Au4Ag4Sn (I4/mmm)

The starting structure is a calculated one from the Alexandria database (agm006048889).

Method
r2SCAN: meta-GGA DFT (our DFT code), gave the structure
PBEsol: plane-wave DFT (our DFT code), relaxed for itself
PET-OMat-S: machine-learned potential, relaxed for itself

Computing times, on virtual CPUs of a shared AMD EPYC server
Method | k-points | One run
r2SCAN (our DFT code) | 8×8×8 | 68 s on 1 CPU
r2SCAN (VASP) | 8×8×8 | not given
PBEsol (our DFT code) | 8×8×8 | 61 s on 1 CPU
r2SCAN+SOC (our DFT code) | 8×8×8 | 1.9 min on 2 CPUs
OFR2 (VASP) | 8×8×8 | not given
HSE06 (our DFT code) | 8×8×8 | 49 s on 16 CPUs
HSE12s (our DFT code) | 8×8×8 | 56 s on 16 CPUs
PET-OMat-S | n/a | under 1 s on 1 CPU
One run is the wall time to compute the 9-atom cell from scratch, at fixed geometry with those k-points, plus any analysis of its bands, orbitals and charges, which differs between methods.

The density of states is a broadened average over interpolated bands, and can be 20% or more from the value at the Fermi level itself.

Properties
Property | r2SCAN | PBEsol | PET-OMat-S
Formation energy (eV/atom) | −0.051 | −0.069 | −0.074
Volume per atom (Å³) | 18.04 | 17.44 | 18.54
Bulk modulus (GPa) | n/a | 131 | 96
Density of states at E_F (states/eV per atom) | 0.23 | 0.25 | n/a
Highest phonon at Γ (cm⁻¹) | n/a | 148 | 133

It has no band gap in r2SCAN. It has none in HSE06 or HSE12s either. With 11×11×11 k-points in place of 8×8×8, r2SCAN gives a density of states at E_F of 0.27 states/eV per atom.

Stability
At 0 K, PBEsol finds no imaginary vibration at the zone centre.

Structure
data_Au4Ag4Sn
_symmetry_space_group_name_H-M 'I4/mmm'
_symmetry_Int_Tables_number 139
_cell_length_a 9.03
_cell_length_b 9.03
_cell_length_c 3.982
_cell_angle_alpha 90
_cell_angle_beta 90
_cell_angle_gamma 90
loop_
_atom_site_label
_atom_site_fract_x
_atom_site_fract_y
_atom_site_fract_z
Ag1 0 0.3378 0
Sn1 0 0 0
Au1 0.3305 0.3305 0